Relaxed structures: ZnTiO3

In ZnTiO3, one O atom in 24 was replaced by P or As. All runs used one cell of 40 atoms, in which the atoms and the lattice relaxed.

P substituting for O in ZnTiO3 (R3c), 1 in 24, spin-polarized, relaxed in HSE06:
40
Lattice="-5.3828 -3.0694 4.812 5.0387 -2.91 4.5338 -0.0341 5.8619 4.5981" pbc="T T T"
O 0.611 -1.397 2.809
O 0.91 1.482 3.005
O -1.732 0.194 3.098
Ti 0.021 -0.021 3.799
Zn -2.64 1.353 4.677
O 1.558 -0.181 5.182
O -1.065 4.161 5.243
O 4.107 -1.312 5.261
O 1.555 3.079 5.291
O 1.909 -3.095 5.369
P -0.996 -1.548 5.361
O -3.771 -0.239 5.358
O -0.748 1.426 5.379
O -3.514 -3.076 5.477
Ti 2.515 -1.454 6.101
Ti -0.014 2.919 6.155
Ti -3.112 -1.535 6.448
Zn 4.877 0.127 6.884
Zn 2.323 -4.375 7.016
Zn -0.302 0.069 7.05
O 0.347 -4.483 7.617
O 0.674 -1.652 7.633
O 2.993 -0.062 7.552
O 3.392 2.762 7.564
O -2.229 -0.086 7.736
O 0.728 1.668 7.691
O -1.9 2.693 7.652
O -1.976 -2.82 7.801
O -4.516 1.587 7.803
Ti -0.257 -2.943 8.506
Ti 2.509 1.496 8.472
Ti -2.783 1.449 8.585
Zn 4.981 2.915 9.118
Zn -2.821 -1.573 9.421
Zn -0.029 2.447 9.373
O 1.338 0.071 9.928
O -1.344 1.065 10.008
O -0.925 -1.672 10.061
Ti -0.175 -0.133 10.869
Zn -2.842 1.364 11.612

P substituting for O in ZnTiO3 (R3c), 1 in 24, spin-polarized, relaxed in PBEsol:
40
Lattice="-5.3313 -3.0428 4.7686 5.0425 -2.9129 4.533 -0.0318 5.8577 4.5885" pbc="T T T"
Zn -2.679 -1.459 2.468
O 0.636 -1.404 2.811
O 0.9 1.499 3.014
O -1.721 0.192 3.087
Ti 0.031 -0.013 3.794
Zn -2.611 1.37 4.655
O 4.128 -1.304 5.24
O 1.572 -0.158 5.177
O -1.049 4.176 5.236
O -3.723 -0.197 5.31
O 1.573 3.084 5.275
O -3.475 -3.056 5.425
O 1.922 -3.091 5.359
P -0.962 -1.543 5.362
O -0.738 1.425 5.355
Ti 2.513 -1.447 6.1
Ti -0.012 2.925 6.154
Ti -3.082 -1.513 6.405
Zn 4.88 0.121 6.865
Zn -0.269 0.068 6.999
O 3.017 -0.074 7.546
O 3.411 2.766 7.54
O 0.403 -4.478 7.586
O 0.712 -1.636 7.56
O -1.839 2.718 7.608
O -2.18 -0.083 7.703
O 0.743 1.655 7.67
O -1.94 -2.811 7.757
O -4.472 1.593 7.759
Ti -0.223 -2.939 8.474
Ti 2.519 1.487 8.463
Ti -2.744 1.457 8.551
Zn 4.98 2.916 9.104
Zn -0.002 2.468 9.335
Zn -2.766 -1.537 9.371
O 1.396 0.077 9.878
O -0.884 -1.654 10.011
O -1.301 1.089 9.97
Ti -0.132 -0.113 10.834
Zn -2.789 1.377 11.563

P substituting for O in ZnTiO3 (R3c), 1 in 24, spin-polarized, relaxed in r2SCAN:
40
Lattice="-5.3473 -3.0526 4.7902 5.051 -2.9185 4.5486 -0.0319 5.8727 4.6068" pbc="T T T"
O 0.64 -1.405 2.82
O 0.913 1.498 3.028
O -1.725 0.184 3.093
Ti 0.023 -0.016 3.799
Zn -2.63 1.375 4.665
O 1.577 -0.155 5.205
O 4.137 -1.308 5.272
O 1.572 3.09 5.3
O -1.058 4.195 5.262
O 1.914 -3.088 5.37
P -0.961 -1.546 5.379
O -3.74 -0.201 5.354
O -0.749 1.434 5.374
O -3.495 -3.065 5.454
Ti 2.517 -1.451 6.116
Ti -0.019 2.929 6.169
Ti -3.084 -1.526 6.431
Zn 4.899 0.116 6.883
Zn 2.361 -4.387 6.998
Zn -0.266 0.064 7.036
O 0.401 -4.485 7.623
O 0.725 -1.635 7.629
O 3.031 -0.067 7.576
O -1.854 2.719 7.639
O 3.418 2.778 7.575
O -2.178 -0.082 7.742
O 0.742 1.66 7.697
O -1.946 -2.826 7.796
O -4.487 1.594 7.79
Ti -0.226 -2.949 8.51
Ti 2.522 1.492 8.485
Ti -2.758 1.458 8.579
Zn 4.989 2.926 9.134
Zn -2.784 -1.543 9.405
Zn -0.011 2.475 9.358
O 1.39 0.086 9.929
O -1.306 1.099 10.013
O -0.898 -1.653 10.055
Ti -0.147 -0.117 10.873
Zn -2.802 1.378 11.604

P substituting for O in ZnTiO3 (R3c), 1 in 24, spin-polarized, relaxed in r2SCAN+rVV10:
40
Lattice="-5.3172 -3.0377 4.7511 5.0485 -2.9175 4.5321 -0.0302 5.8669 4.5856" pbc="T T T"
Zn -2.67 -1.467 2.432
O 0.644 -1.404 2.809
O 0.915 1.501 3.025
O -1.718 0.188 3.067
Ti 0.022 -0.008 3.783
Zn -2.619 1.383 4.646
O 4.141 -1.296 5.245
O 1.574 -0.147 5.191
O -1.053 4.196 5.24
O 1.924 -3.078 5.334
P -0.948 -1.55 5.345
O -3.723 -0.186 5.32
O -0.738 1.43 5.339
O 1.573 3.098 5.271
O -3.47 -3.051 5.408
Ti 2.514 -1.448 6.095
Ti -0.019 2.929 6.145
Ti -3.061 -1.517 6.389
Zn 4.903 0.112 6.85
Zn -0.241 0.063 6.995
O 3.042 -0.069 7.544
O 3.433 2.772 7.534
O 0.423 -4.475 7.579
O 0.75 -1.629 7.579
O 0.759 1.66 7.649
O -1.82 2.719 7.587
O -1.927 -2.816 7.748
O -2.151 -0.078 7.691
O -4.456 1.599 7.734
Ti 2.529 1.486 8.447
Ti -0.211 -2.942 8.465
Ti -2.735 1.459 8.53
Zn 4.986 2.926 9.103
Zn 0.01 2.472 9.31
Zn -2.76 -1.526 9.356
O 1.41 0.102 9.872
O -0.876 -1.638 9.989
O -1.287 1.105 9.955
Ti -0.132 -0.108 10.818
Zn -2.774 1.383 11.546

As substituting for O in ZnTiO3 (R3c), 1 in 24, spin-polarized, relaxed in HSE06:
40
Lattice="-5.4458 -3.1028 4.8695 5.0334 -2.9077 4.5303 -0.0399 5.8553 4.6002" pbc="T T T"
O 0.594 -1.39 2.797
O 0.897 1.496 3.005
O -1.758 0.198 3.11
Ti 0.016 -0.018 3.792
Zn -0.058 5.806 4.596
Zn -2.676 1.338 4.693
O 1.553 -0.196 5.166
O -1.069 4.137 5.231
O 4.1 -1.327 5.263
O 1.548 3.056 5.298
O 1.909 -3.121 5.389
As -1.031 -1.596 5.374
O -3.821 -0.262 5.396
O -0.781 1.417 5.404
O -3.577 -3.108 5.54
Ti 2.517 -1.457 6.096
Ti -0.013 2.903 6.159
Ti -3.19 -1.546 6.507
Zn 4.852 0.14 6.897
Zn 2.276 -4.376 7.056
Zn -0.359 0.071 7.107
O 2.964 -0.066 7.548
O 0.295 -4.495 7.644
O 3.374 2.766 7.568
O 0.614 -1.66 7.689
O 0.705 1.654 7.706
O -1.98 2.67 7.695
O -2.294 -0.108 7.777
O -2.039 -2.843 7.862
O -4.586 1.56 7.868
Ti -0.307 -2.957 8.547
Ti 2.507 1.502 8.476
Ti -2.839 1.43 8.636
Zn -0.023 2.331 9.428
Zn -2.879 -1.619 9.48
O 1.27 0.041 9.963
O -0.986 -1.716 10.124
O -1.412 1.013 10.054
Ti -0.225 -0.169 10.922
Zn -2.913 1.34 11.664

As substituting for O in ZnTiO3 (R3c), 1 in 24, spin-polarized, relaxed in PBEsol:
40
Lattice="-5.3868 -3.0761 4.8149 5.0385 -2.9107 4.5283 -0.0336 5.8544 4.5866" pbc="T T T"
Zn -2.71 -1.459 2.513
O 0.623 -1.395 2.797
O 0.885 1.52 3.01
O -1.743 0.202 3.103
Ti 0.035 -0.005 3.787
Zn -2.636 1.356 4.672
O 4.119 -1.315 5.238
O 1.563 -0.17 5.163
O -1.049 4.15 5.225
As -1.004 -1.6 5.346
O -3.768 -0.215 5.33
O 1.57 3.062 5.275
O 1.928 -3.116 5.381
O -0.762 1.411 5.383
O -3.535 -3.088 5.476
Ti 2.515 -1.448 6.097
Ti -0.003 2.911 6.158
Ti -3.158 -1.522 6.448
Zn 4.854 0.137 6.869
Zn -0.314 0.073 7.041
O 2.992 -0.077 7.541
O 3.399 2.772 7.543
O 0.357 -4.488 7.6
O 0.653 -1.642 7.586
O -1.905 2.699 7.639
O -2.235 -0.101 7.725
O 0.732 1.646 7.679
O -2 -2.829 7.806
O -4.531 1.568 7.809
Ti -0.264 -2.947 8.497
Ti 2.523 1.493 8.467
Ti -2.788 1.438 8.587
Zn 4.975 2.903 9.11
Zn -2.814 -1.582 9.415
Zn 0.016 2.342 9.391
O 1.341 0.05 9.897
O -1.362 1.035 10.005
O -0.935 -1.694 10.058
Ti -0.169 -0.148 10.875
Zn -2.846 1.356 11.602

As substituting for O in ZnTiO3 (R3c), 1 in 24, spin-polarized, relaxed in r2SCAN:
40
Lattice="-5.4008 -3.084 4.8376 5.0469 -2.9172 4.545 -0.0352 5.8686 4.6061" pbc="T T T"
O 0.625 -1.395 2.806
O 0.899 1.516 3.026
O -1.748 0.191 3.107
Ti 0.021 -0.007 3.791
Zn -2.66 1.36 4.682
O 1.571 -0.167 5.19
O 4.132 -1.32 5.269
O 1.565 3.069 5.306
O -1.061 4.169 5.25
O 1.92 -3.112 5.389
As -0.996 -1.596 5.374
O -3.786 -0.221 5.381
O -0.775 1.42 5.399
O -3.551 -3.095 5.504
Ti 2.52 -1.451 6.112
Ti -0.016 2.913 6.174
Ti -3.156 -1.536 6.478
Zn 4.877 0.131 6.889
Zn 2.327 -4.388 7.033
Zn -0.311 0.066 7.089
O 0.358 -4.496 7.639
O 3.008 -0.071 7.57
O 3.406 2.782 7.577
O 0.67 -1.643 7.666
O 0.728 1.649 7.708
O -1.917 2.699 7.666
O -2.003 -2.846 7.847
O -2.233 -0.101 7.771
O -4.544 1.57 7.842
Ti -0.268 -2.961 8.539
Ti 2.526 1.496 8.488
Ti -2.8 1.443 8.616
Zn 4.983 2.911 9.141
Zn 0.007 2.355 9.416
Zn -2.832 -1.583 9.451
O 1.333 0.061 9.951
O -1.366 1.049 10.049
O -0.95 -1.691 10.105
Ti -0.186 -0.15 10.917
Zn -2.863 1.356 11.648

As substituting for O in ZnTiO3 (R3c), 1 in 24, spin-polarized, relaxed in r2SCAN+rVV10:
40
Lattice="-5.3629 -3.0665 4.7943 5.0453 -2.9184 4.5309 -0.0333 5.8641 4.5852" pbc="T T T"
O 0.631 -1.394 2.796
O 0.906 1.52 3.027
O -1.737 0.193 3.076
Ti 0.019 0.002 3.773
Zn -2.646 1.373 4.656
O 4.138 -1.306 5.247
O 1.571 -0.158 5.179
O -1.058 4.176 5.234
As -0.974 -1.597 5.344
O -3.762 -0.201 5.346
O 1.566 3.081 5.279
O 1.93 -3.097 5.351
O -0.761 1.42 5.355
O -3.518 -3.078 5.454
Ti 2.514 -1.449 6.092
Ti -0.018 2.913 6.152
Ti -3.125 -1.525 6.431
Zn 4.882 0.122 6.855
Zn 2.352 -4.39 6.99
Zn -0.279 0.062 7.047
O 3.021 -0.074 7.544
O 3.424 2.776 7.538
O 0.388 -4.489 7.598
O 0.709 -1.64 7.617
O -1.873 2.698 7.61
O -2.197 -0.096 7.721
O 0.748 1.648 7.658
O -1.974 -2.838 7.796
O -4.505 1.577 7.782
Ti -0.246 -2.957 8.495
Ti 2.535 1.49 8.452
Ti -2.773 1.444 8.564
Zn 4.98 2.911 9.113
Zn -2.801 -1.561 9.399
Zn 0.023 2.357 9.359
O 1.362 0.084 9.897
O -0.919 -1.673 10.037
O -1.34 1.057 9.991
Ti -0.166 -0.14 10.862
Zn -2.829 1.363 11.587
